Tetragonal LiSr2NSe from first principles

This crystal was built from LiSr2NTe (P4/mmm) by replacing Te by Se.

Method
The geometry is from r2SCAN (VASP, 520 eV cutoff) under symmetry constraints. Single-point runs followed with the hybrid HSE06 (VASP). Values from PBEsol (Quantum ESPRESSO) follow a separate relaxation.

Computing times, on virtual CPUs of a shared Intel Xeon server
Method | k-points | One run
r2SCAN (VASP) | 5×5×6 | not given
PBEsol (Quantum ESPRESSO) | 5×5×6 | 2 min on 1 CPU
r2SCAN-L (VASP) | 5×5×6 | not given
TPSS (VASP) | 5×5×6 | not given
MN12-SX (VASP) | 3×3×4 | not given
HSE06 (VASP) | 3×3×4 | not given
RPA@r2SCAN (VASP) | n/a | not given
One run is the wall time to compute the 5-atom cell from scratch, at fixed geometry with those k-points, plus any analysis of its bands, orbitals and charges, which differs between methods. Semilocal runs correct the energies, forces and stresses of HSE06 (VASP) for a coarse k-mesh, and a single run's time leaves them out. The RPA's time for a cell covers about twenty starts of its program, on the primitive cell and several k-meshes, which count as one run.

A mobility here is the drift mobility that phonons alone allow, with no impurities, defects or alloy disorder; a Hall mobility can be 0.6 to 2 times that. It is from the Boltzmann equation at the r2SCAN geometry, with bands fitted to a separate HSE06 run and spin–orbit coupling added. The phonons and couplings are PBEsol's, as the program for them takes no meta-GGA. The phonons are adjusted to match the speeds of sound and zone-centre vibrations of r2SCAN (VASP), and PBEsol's permittivity is lowered by a rule tuned to measured ones. In tests with r2SCAN the mobility was 0.7 to 1.2 times the highest measured one for the purest crystals (Si, Ge, GaAs and InP). Across 33 crystals this ratio was typically 1.3, as it was with PBEsol, and between 0.8 and 5 in four cases out of five. A change of under about 10% can be numerical. The HSE06 k-mesh is coarse, which can put its gap about 0.05 eV off.

Structure
Tetragonal, P4/mmm (No. 123), with a = 5.185 Å, c = 4.047 Å
Li 1a (0, 0, 0)
N 1b (0, 0, 1/2)
Sr 2e (0, 1/2, 1/2)
Se 1c (1/2, 1/2, 0)

Properties
Property | r2SCAN | HSE06 | PBEsol
Band gap (eV) | 0.53 | 1.11 | 0.12
Formation energy (eV/atom) | −1.313 | n/a | −1.172
Volume per atom (Å³) | 21.76 | n/a | 21.06
Electron mobility at 300 K (mean over directions), in cm²/(V s) | 117 | n/a | n/a

In r2SCAN the gap is indirect; the valence edge is mainly N p.

Stability
At 0 K, r2SCAN finds no imaginary vibration at the zone centre. The RPA's numerical error is about 5 meV per atom in a crystal with a clear gap and 15 in one without, or at times three times that, so it doesn't resolve smaller differences. In RPA@r2SCAN (VASP), at the r2SCAN geometry, this crystal's formation energy from the elements is −1.277 eV/atom.